Crystal record: NiIr3Ga4 (Im-3m)

NiIr3Ga4 was derived from CoGa (Pm-3m) by replacing 75% of the Co by Ir in an ordered pattern, then replacing Co by Ni.

We optimised the atoms and lattice with plane-wave r2SCAN in VASP, keeping the symmetry. For comparison we relaxed it with the machine-learned potential PET-OMat-S and BEEF-vdW (VASP).

Computing times, on virtual CPUs of a shared Intel Xeon server
Method | k-points | One run
r2SCAN (VASP) | 9×9×9 | not given
r2SCAN (GPAW) | 9×9×9 | 1.9 min on 6 CPUs
BEEF-vdW (VASP) | 9×9×9 | not given
SCAN (GPAW) | 9×9×9 | 4.4 min on 2 CPUs
PET-OMat-S | n/a | under 1 s on 1 CPU
PBEsol+DMFT (w2dynamics) | 14×14×14 | not given
One run is the wall time to compute the 8-atom cell from scratch, at fixed geometry with those k-points, plus any analysis of its bands, orbitals and charges, which differs between methods. DMFT's k-points and times are for primitive cells, which can have fewer atoms, and one run covers its bands and all the iterations of its loop.

The properties listed below are for a state with no moment on Ni. BEEF-vdW is a GGA with nonlocal correlation for dispersion forces, fitted with surface chemistry in mind. The density of states is a broadened average over interpolated bands, and can be 20% or more from the value at the Fermi level itself.

The crystal is cubic (Im-3m). Its primitive cell in POSCAR format:
NiIr3Ga4
1.0
3.0042 3.0042 3.0042
-3.0042 3.0042 -3.0042
-3.0042 -3.0042 3.0042
Ir Ni Ga
3 1 4
Direct
0 0 0
0 0.5 0.5
0.5 0 0.5
0.5 0.5 0
0.5 0 0
0.5 0.5 0.5
0 0 0.5
0 0.5 0

Property | Method and value
Formation energy (eV/atom) | r2SCAN gives −0.395, PET-OMat-S gives −0.350, BEEF-vdW gives −0.343
Volume per atom (Å³) | r2SCAN gives 13.56, PET-OMat-S gives 13.98, BEEF-vdW gives 14.10
Bulk modulus (GPa) | PET-OMat-S gives 194
Density of states at E_F (states/eV per atom) | r2SCAN gives 0.52, BEEF-vdW gives 0.61

It has no band gap in r2SCAN, and the states at the Fermi level are mainly Ir d and Ni d. Dynamical mean-field theory (PBEsol+DMFT in w2dynamics; U = 8.5 eV and J = 0.93 eV on Ni d) describes the paramagnet at 600 K. Such results depend on U and J. The paramagnet is a Fermi liquid. It has a mass enhancement of 1.1 and no large unscreened d moment.

At 0 K, PET-OMat-S finds no imaginary vibration in a supercell of 64 atoms.